Cubic Pb3WS6 from first principles

Pb3WS6 was modelled from Ba3WO6 (Fm-3m) by replacing O by S, then replacing Ba by Pb.

Quantum ESPRESSO relaxed the cell in PBE, with SPMS 1.0 norm-conserving PBE pseudopotentials, cutoffs of 60 Ry for the orbitals and 240 Ry for the density, and Gaussian smearing of 0.1 eV. That geometry also served for rSCAN (GPAW). A copy was also relaxed with the machine-learned potential PET-OMat-S.

Computing times, on virtual CPUs of a shared server
Method | k-points | One run
PBE (Quantum ESPRESSO) | 5×5×5 | 1.9 min on 6 CPUs
rSCAN (GPAW) | 5×5×5 | not given
PET-OMat-S | n/a | under 1 s on 1 CPU
One run is the wall time to compute the 10-atom cell from scratch, at fixed geometry with those k-points, plus any analysis of its bands, orbitals and charges, which differs between methods.

A machine-learned potential finds that this structure, once disturbed, distorts and gains at least 335 meV per atom. The density of states is a broadened average over interpolated bands, and can be 20% or more from the value at the Fermi level itself. The orbitals' densities at the program's own Fermi level add up to more than the PBE density of states. Two such values in three are over 10% too low, and some by half. The formation energy's elemental references include the S8 molecule.

The crystal is cubic, Fm-3m (No. 225), with a = 10.176 Å. Its sites are S 24e (0, 0, 0.2316); Pb 8c (1/4, 1/4, 1/4), 4b (0, 0, 1/2); W 4a (0, 0, 0).

Property | Method and value
Formation energy (eV/atom) | PBE gives −0.089, PET-OMat-S gives −0.074
Volume per atom (Å³) | PBE gives 26.35, PET-OMat-S gives 26.18
Density of states at E_F (states/eV per atom) | PBE gives 0.27, rSCAN gives 0.19

It has no band gap in PBE, and the states at the Fermi level are mainly S p and W d. With 7×7×7 k-points in place of 5×5×5, PBE gives a density of states at E_F of 0.31 states/eV per atom.

At 0 K, PET-OMat-S finds it unstable, with imaginary vibration at the zone centre (down to 176i cm⁻¹).